Relaxed structures: NbWSe3Te

In NbWSe3Te, one Nb atom in 4 was replaced by Ta or Bi. All runs used one cell of 24 atoms, in which the atoms and the lattice relaxed.

NbWSe3Te (P3m1), relaxed in r2SCAN+D3(BJ) (VASP):
{"group": "P3m1", "cell": {"a": 3.437, "c": 13.128}, "sites": [["Nb", "1b", "1/3", "2/3", 0.7458], ["Se", "1b", "1/3", "2/3", 0.3821], ["Se", "1c", "2/3", "1/3", 0.6189], ["Se", "1c", "2/3", "1/3", 0.8729], ["Te", "1b", "1/3", "2/3", 0.1195], ["W", "1c", "2/3", "1/3", 0.2608]]}

Ta substituting for Nb in NbWSe3Te (P3m1), 1 in 4, relaxed in r2SCAN+D3(BJ) (VASP) (doubtful: the cells may differ in a second way, such as a distortion that only some of them made, so their differences needn't come from the stated change):
{"group": "P3m1", "cell": {"a": 6.881, "c": 13.133}, "sites": [["Nb", "3d", 0.5076, 0.0151, 0.2543], ["Se", "1a", 0, 0, 0.6176], ["Se", "1c", "2/3", "1/3", 0.1223], ["Se", "1c", "2/3", "1/3", 0.3862], ["Se", "3d", 0.0002, 0.5001, 0.6179], ["Se", "3d", 0.1671, 0.3341, 0.1296], ["Se", "3d", 0.1672, 0.3344, 0.3791], ["Ta", "1a", 0, 0, 0.2545], ["Te", "1a", 0, 0, 0.8805], ["Te", "3d", 0.0003, 0.5001, 0.8801], ["W", "1c", "2/3", "1/3", 0.739], ["W", "3d", 0.1665, 0.333, 0.739]]}

Ta substituting for Nb in NbWSe3Te (P3m1), 1 in 4, relaxed in rev-vdW-DF2 (VASP) (doubtful: the cells may differ in a second way, such as a distortion that only some of them made, so their differences needn't come from the stated change):
{"group": "P3m1", "cell": {"a": 6.874, "c": 13.13}, "sites": [["Nb", "3d", 0.5047, 0.0094, 0.2539], ["Se", "1a", 0, 0, 0.6163], ["Se", "1c", "2/3", "1/3", 0.1221], ["Se", "1c", "2/3", "1/3", 0.3856], ["Se", "3d", 0.0001, 0.5001, 0.6165], ["Se", "3d", 0.1668, 0.3337, 0.1267], ["Se", "3d", 0.167, 0.3339, 0.381], ["Ta", "1a", 0, 0, 0.2539], ["Te", "1a", 0, 0, 0.8828], ["Te", "3d", 0.0002, 0.5001, 0.8825], ["W", "1c", "2/3", "1/3", 0.7395], ["W", "3d", 0.1665, 0.333, 0.7394]]}

Bi substituting for Nb in NbWSe3Te (P3m1), 1 in 4, relaxed in r2SCAN+D3(BJ) (VASP):
{"group": "P3m1", "cell": {"a": 7.021, "c": 13.152}, "sites": [["Bi", "1a", 0, 0, 0.2675], ["Nb", "3d", 0.0178, 0.5089, 0.2509], ["Se", "1a", 0, 0, 0.6193], ["Se", "1c", "2/3", "1/3", 0.1293], ["Se", "1c", "2/3", "1/3", 0.3718], ["Se", "3d", 0.1764, 0.3528, 0.1222], ["Se", "3d", 0.184, 0.368, 0.3885], ["Se", "3d", 0.5006, 0.0012, 0.6199], ["Te", "1a", 0, 0, 0.8776], ["Te", "3d", 0.0002, 0.5001, 0.878], ["W", "1c", "2/3", "1/3", 0.7395], ["W", "3d", 0.1667, 0.3335, 0.7387]]}

Bi substituting for Nb in NbWSe3Te (P3m1), 1 in 4, relaxed in rev-vdW-DF2 (VASP):
{"group": "P3m1", "cell": {"a": 7.015, "c": 13.151}, "sites": [["Bi", "1a", 0, 0, 0.2651], ["Nb", "3d", 0.0146, 0.5073, 0.2515], ["Se", "1a", 0, 0, 0.6175], ["Se", "1c", "2/3", "1/3", 0.1283], ["Se", "1c", "2/3", "1/3", 0.3741], ["Se", "3d", 0.1776, 0.3552, 0.1204], ["Se", "3d", 0.1844, 0.3689, 0.3901], ["Se", "3d", 0.5006, 0.0012, 0.6182], ["Te", "1a", 0, 0, 0.8795], ["Te", "3d", 0.0002, 0.5001, 0.8798], ["W", "1c", "2/3", "1/3", 0.7394], ["W", "3d", 0.1667, 0.3334, 0.7387]]}
